Crystal record: Mg2CuO3 (P-3m1)

Mg2CuO3 was modelled from Mg2ZnO3 (P-3m1; itself made from MgO by substitution) by replacing Zn by Cu.

Method
We optimised the atoms and lattice with plane-wave PBEsol in VASP, keeping the symmetry. For comparison we relaxed it with the machine-learned potential MACE-MPA-0.

Computing times, on virtual CPUs of a shared server
Method | k-points | One run
PBEsol (VASP) | 14×14×5 | 3.5 min on 2 CPUs
MACE-MPA-0 | n/a | under 1 s on 1 CPU
One run is the wall time to compute the 6-atom cell from scratch, at fixed geometry with those k-points, plus any analysis of its bands, orbitals and charges, which differs between methods.

A machine-learned potential finds that this structure, once disturbed, distorts and gains at least 58 meV per atom. The density of states is a broadened average over interpolated bands, and can be 20% or more from the value at the Fermi level itself. PBEsol often misses the gap of magnetic compounds like this one. The spins were started parallel, and another order may lie lower.

Structure
The crystal is trigonal (P-3m1). Its primitive cell in extended XYZ format, in Å:
6
Lattice="0 -1.4935 -2.5868 0 -1.4935 2.5868 -7.2512 0 0" pbc="T T T"
O -3.626 0 0
O -6.016 -1.493 -0.862
O -1.235 -1.493 0.862
Mg -2.408 -1.493 -0.862
Mg -4.843 -1.493 0.862
Cu 0 0 0

Properties
Method | Formation energy (eV/atom) | Spin moment per atom (μB) | Volume per atom (Å³) | Density of states at E_F (states/eV per atom)
PBEsol | −1.979 | 0.17 | 9.34 | 0.67
MACE-MPA-0 | −2.010 | n/a | 9.73 | n/a

It has no band gap in PBEsol, and the states at the Fermi level are mainly Cu d and O p.

Stability
At 0 K, MACE-MPA-0 finds it unstable against strain.